Relaxed structures: PtNi3

In PtNi3, the spins of the Ni atoms were started parallel, alternating in sign from one plane of Ni to the next, or absent. The atoms, the lattice and the sizes of the moments relaxed in each state.

PtNi3 (Pm-3m), spins ferromagnetic, relaxed in PBEsol (Quantum ESPRESSO):
{"group": "Pm-3m", "cell": {"a": 3.599}, "sites": [["Ni", "3c", 0, 0.5, 0.5], ["Pt", "1a", 0, 0, 0]]}

PtNi3 (Pm-3m), spins ferromagnetic, relaxed in r2SCAN (VASP):
{"group": "Pm-3m", "cell": {"a": 3.624}, "sites": [["Ni", "3c", 0, 0.5, 0.5], ["Pt", "1a", 0, 0, 0]]}

PtNi3 (Pm-3m), spins ferromagnetic, relaxed in OFR2 (VASP):
{"group": "Pm-3m", "cell": {"a": 3.605}, "sites": [["Ni", "3c", 0, 0.5, 0.5], ["Pt", "1a", 0, 0, 0]]}

PtNi3 (Pm-3m), spins alternating (111) planes, relaxed in PBEsol (Quantum ESPRESSO):
{"group": "Pm-3m", "cell": {"a": 3.588}, "sites": [["Ni", "3c", 0, 0.5, 0.5], ["Pt", "1a", 0, 0, 0]]}

PtNi3 (started in Pm-3m), spins alternating (111) planes, relaxed in OFR2 (VASP):
{"group": "R-3m", "cell": {"a": 5.083, "c": 6.235}, "sites": [["Ni", "9e", 0, 0.5, 0], ["Pt", "3a", 0, 0, 0]]}

PtNi3 (Pm-3m), no spin, relaxed in PBEsol (Quantum ESPRESSO):
{"group": "Pm-3m", "cell": {"a": 3.588}, "sites": [["Ni", "3c", 0, 0.5, 0.5], ["Pt", "1a", 0, 0, 0]]}

PtNi3 (Pm-3m), no spin, relaxed in r2SCAN (VASP):
{"group": "Pm-3m", "cell": {"a": 3.605}, "sites": [["Ni", "3c", 0, 0.5, 0.5], ["Pt", "1a", 0, 0, 0]]}

PtNi3 (Pm-3m), no spin, relaxed in OFR2 (VASP):
{"group": "Pm-3m", "cell": {"a": 3.592}, "sites": [["Ni", "3c", 0, 0.5, 0.5], ["Pt", "1a", 0, 0, 0]]}
